LiTiRhSn (F-43m)

LiTiRhSn was built from LiTiRhSi (F-43m) by replacing Si by Sn.

Method
We optimised the atoms and lattice with plane-wave r2SCAN in VASP, keeping the symmetry. We then ran the hybrid HSE06 (VASP) and RPA@r2SCAN (VASP) on the result. For comparison we relaxed it with PBEsol (Quantum ESPRESSO).

Computing times, on virtual CPUs of a shared Intel Xeon server
Method | k-points | One run
r2SCAN (VASP) | 9×9×9 | not given
PBEsol (Quantum ESPRESSO) | 9×9×9 | 2.4 min on 1 CPU
mTASK (VASP) | 9×9×9 | not given
HSE06 (VASP) | 5×5×5 | not given
RPA@r2SCAN (VASP) | n/a | not given
PBEsol+DMFT (w2dynamics) | 16×16×16 | not given
One run is the wall time to compute the 4-atom cell from scratch, at fixed geometry with those k-points, plus any analysis of its bands, orbitals and charges, which differs between methods. The RPA's time for a cell covers about twenty starts of its program, on the primitive cell and several k-meshes, which count as one run. DMFT's k-points and times are for primitive cells, which can have fewer atoms, and one run covers its bands and all the iterations of its loop.

The RPA's numerical error is about 5 meV per atom in a crystal with a clear gap and 15 in one without, or at times three times that, so it doesn't resolve smaller differences. A static permittivity above about 25 can be sensitive to the pseudopotential for Ti. Programs then differ by 10 to 40%, and two that agree can share an error.

Structure
The crystal is cubic (F-43m). Its primitive cell in extended XYZ format, in Å:
4
Lattice="0 3.1315 3.1315 3.1315 0 3.1315 3.1315 3.1315 0" pbc="T T T"
Li 0 0 0
Sn 1.566 1.566 1.566
Ti 4.697 4.697 4.697
Rh 3.132 3.132 3.132

Properties
Band gap (eV): r2SCAN gives 1.20, HSE06 gives 1.64, PBEsol gives 1.04
Formation energy (eV/atom): r2SCAN gives −0.734, PBEsol gives −0.709, RPA@r2SCAN gives −0.726
Volume per atom (Å³): r2SCAN gives 15.35, PBEsol gives 15.04
Mean static permittivity: PBEsol gives 32.8
Bulk modulus (GPa): PBEsol gives 142
Harmonic-mean electron mass (m_e): r2SCAN gives 0.911, PBEsol gives 0.900
Long-wavelength refractive index: PBEsol gives 4.56
Shear modulus (GPa): PBEsol gives 68
Debye temperature from elasticity (K): PBEsol gives 401
Highest TO phonon at Γ (cm⁻¹): PBEsol gives 416

In r2SCAN the gap is indirect; the conduction edge is mainly Ti d. Dynamical mean-field theory (PBEsol+DMFT in w2dynamics; U = 4.5 eV and J = 0.67 eV on Rh d; U = 3.7 eV and J = 0.57 eV on Ti d) describes the paramagnet at 600 K. Such results depend on U and J, and a gap is typically 0.6 eV off. The paramagnet is an insulator, whose states are 69% Ti and Rh d just below the gap and 92% just above. It has a gap of about 0.9 eV and no large unscreened d moment.

Stability
At 0 K, PBEsol finds no imaginary vibration at the zone centre.